Cubic Ti12Ir2CuNi from first principles

Ti12Ir2CuNi was derived from Ti6IrPd (Pm-3) by replacing Pd by Cu, then replacing 50% of the Cu by Ni in an ordered pattern.

r2SCAN: meta-GGA DFT (VASP), gave the structure
PBEsol: plane-wave DFT (Quantum ESPRESSO), relaxed for itself
MACE-MPA-0: machine-learned potential, relaxed for itself

Computing times, on virtual CPUs of a shared AMD EPYC server
Method | k-points | One run
r2SCAN (VASP) | 6×6×6 | not given
r2SCAN (GPAW) | 6×6×6 | 38 min on 8 CPUs
PBEsol (Quantum ESPRESSO) | 6×6×6 | not given
SCAN+rVV10 (VASP) | 6×6×6 | not given
MACE-MPA-0 | n/a | under 1 s on 1 CPU
One run is the wall time to compute the 16-atom cell from scratch, at fixed geometry with those k-points, plus any analysis of its bands, orbitals and charges, which differs between methods.

The properties listed below are for a state with no moment on Ni. The density of states is a broadened average over interpolated bands, and can be 20% or more from the value at the Fermi level itself.

data_Ti12Ir2CuNi
_symmetry_space_group_name_H-M 'Fm-3'
_symmetry_Int_Tables_number 202
_cell_length_a 9.955
_cell_length_b 9.955
_cell_length_c 9.955
_cell_angle_alpha 90
_cell_angle_beta 90
_cell_angle_gamma 90
loop_
_atom_site_label
_atom_site_fract_x
_atom_site_fract_y
_atom_site_fract_z
Ti1 0 0.1237 0.2479
Ni1 0 0 0
Cu1 0 0 0.5
Ir1 0.25 0.25 0.25

Property | r2SCAN | PBEsol | MACE-MPA-0
Formation energy (eV/atom) | −0.357 | −0.357 | −0.349
Volume per atom (Å³) | 15.41 | 14.96 | 15.34
Bulk modulus (GPa) | n/a | n/a | 153
Density of states within 0.4 eV of E_F (states/eV per atom) | 1.22 | 1.28 | n/a

It has no band gap in r2SCAN, and the states at the Fermi level are mainly Ti d.

At 0 K, MACE-MPA-0 finds no imaginary vibration at the zone centre.